CsPbSiO3F (P-6m2)

CsPbSiO3F was modelled from CsPbCO3F (P-6m2) by replacing C by Si.

HSE06: hybrid DFT (VASP), gave the structure
G0W0@HSE06: many-body GW (VASP), at the HSE06 geometry
r2SCAN: meta-GGA DFT (VASP), relaxed for itself

Computing times, on virtual CPUs of a shared AMD EPYC server
Method | k-points | One run
HSE06 (VASP) | 3×3×3 | 8.1 min on 2 CPUs
r2SCAN (VASP) | 6×6×6 | 6.1 min on 1 CPU
LAK (VASP) | 6×6×6 | 11 min on 1 CPU
r2SCAN-L (VASP) | 6×6×6 | 11 min on 4 CPUs
M05-2X (VASP) | 3×3×3 | 2.3 min on 6 CPUs
G0W0@HSE06 (VASP) | 2×2×2 | 7.8 min on 12 CPUs
evGW0@r2SCAN (VASP) | 2×2×2 | 8.8 min on 4 CPUs
RPA@r2SCAN (VASP) | n/a | 89 min on 16 CPUs
One run is the wall time to compute the 7-atom cell from scratch, at fixed geometry with those k-points, plus any analysis of its bands, orbitals and charges, which differs between methods. Semilocal runs correct the energies, forces and stresses of HSE06 (VASP) for a coarse k-mesh, and a single run's time leaves them out. The RPA's time for a cell covers about twenty starts of its program, on the primitive cell and several k-meshes, which count as one run.

A machine-learned potential finds that this structure, once disturbed, distorts and gains at least 47 meV per atom. The G0W0@HSE06 gap is rough, as its basis and k-mesh aren't fully converged. Spin-orbit coupling is left out of the properties listed below, though the crystal holds Pb. The HSE06 k-mesh is coarse, which can put its gap about 0.05 eV off.

Band gap (eV): HSE06 gives 4.65, G0W0@HSE06 gives 5.50, r2SCAN gives 3.84
Formation energy (eV/atom): HSE06 gives −2.065, r2SCAN gives −2.205
Volume per atom (Å³): HSE06 gives 20.53, r2SCAN gives 20.20
Harmonic-mean electron mass (m_e): r2SCAN gives 0.904
Harmonic-mean hole mass (m_e): r2SCAN gives 0.82

In HSE06 the gap is indirect. The self-consistent evGW0@r2SCAN in the program VASP gives a band gap of 5.10 eV. M05-2X typically makes a semiconductor's gap 2.1 eV too wide. The hybrid M05-2X in the program VASP disagrees on the band gap, giving 7.42 eV.

At 0 K, PBEsol in the program Quantum ESPRESSO finds it unstable, with imaginary vibration at the zone centre (down to 168i cm⁻¹). The RPA's numerical error is about 5 meV per atom in a crystal with a clear gap and 15 in one without, or at times three times that, so it doesn't resolve smaller differences. In RPA@r2SCAN (VASP), at the HSE06 geometry, this crystal's formation energy from the elements is −2.181 eV/atom.

The crystal is hexagonal (P-6m2). Its primitive cell in POSCAR format:
CsPbSiO3F
1.0
5.8317 0 0
-2.9158 5.0504 0
0 0 4.8794
Si O F Cs Pb
1 3 1 1 1
Direct
0.6667 0.3333 0.5
0.8215 0.1785 0.5
0.3571 0.1785 0.5
0.8215 0.6429 0.5
0.3333 0.6667 0
0 0 0
0.3333 0.6667 0.5